Crystal record: Hf4AlGa (P4/mcc)

This crystal was derived from Hf2Ga (I4/mcm) by replacing 50% of the Ga by Al in an ordered pattern, then rearranging the Al and Ga atoms into a pattern of space group P4/mcc.

The geometry is from PBE (GPAW, 400 eV cutoff) under symmetry constraints. Values from the machine-learned potential PET-MAD-S 1.6 and PBEsol (VASP) follow a separate relaxation.

Computing times, on virtual CPUs of a shared server
Method | k-points | One run
PBE (GPAW) | 6×5×5 | 2.8 min on 2 CPUs
PBEsol (VASP) | 6×5×5 | not given
PET-MAD-S 1.6 | n/a | under 1 s on 1 CPU
One run is the wall time to compute the 12-atom cell from scratch, at fixed geometry with those k-points, plus any analysis of its bands, orbitals and charges, which differs between methods.

The density of states is a broadened average over interpolated bands, and can be 20% or more from the value at the Fermi level itself.

The crystal is tetragonal (P4/mcc). Its primitive cell in fractional coordinates:
a, b, c = 5.295, 6.774, 6.774 Å; α, β, γ = 90°, 90°, 90°
Al 0.75 0 0
Al 0.25 0 0
Ga 0.25 0.5 0.5
Ga 0.75 0.5 0.5
Hf 0 0.3486 0.8458
Hf 0.5 0.8458 0.3486
Hf 0.5 0.6514 0.8458
Hf 0 0.1542 0.3486
Hf 0 0.8458 0.6514
Hf 0.5 0.3486 0.1542
Hf 0.5 0.1542 0.6514
Hf 0 0.6514 0.1542

Formation energy (eV/atom): PBE gives −0.329, PET-MAD-S 1.6 gives −0.394, PBEsol gives −0.345
Volume per atom (Å³): PBE gives 20.24, PET-MAD-S 1.6 gives 19.88, PBEsol gives 19.39
Bulk modulus (GPa): PET-MAD-S 1.6 gives 94
Density of states within 0.4 eV of E_F (states/eV per atom): PBE gives 0.97, PBEsol gives 0.95

It has no band gap in PBE, and the states at the Fermi level are mainly Hf d.

At 0 K, PET-MAD-S 1.6 finds no imaginary vibration in a supercell of 24 atoms.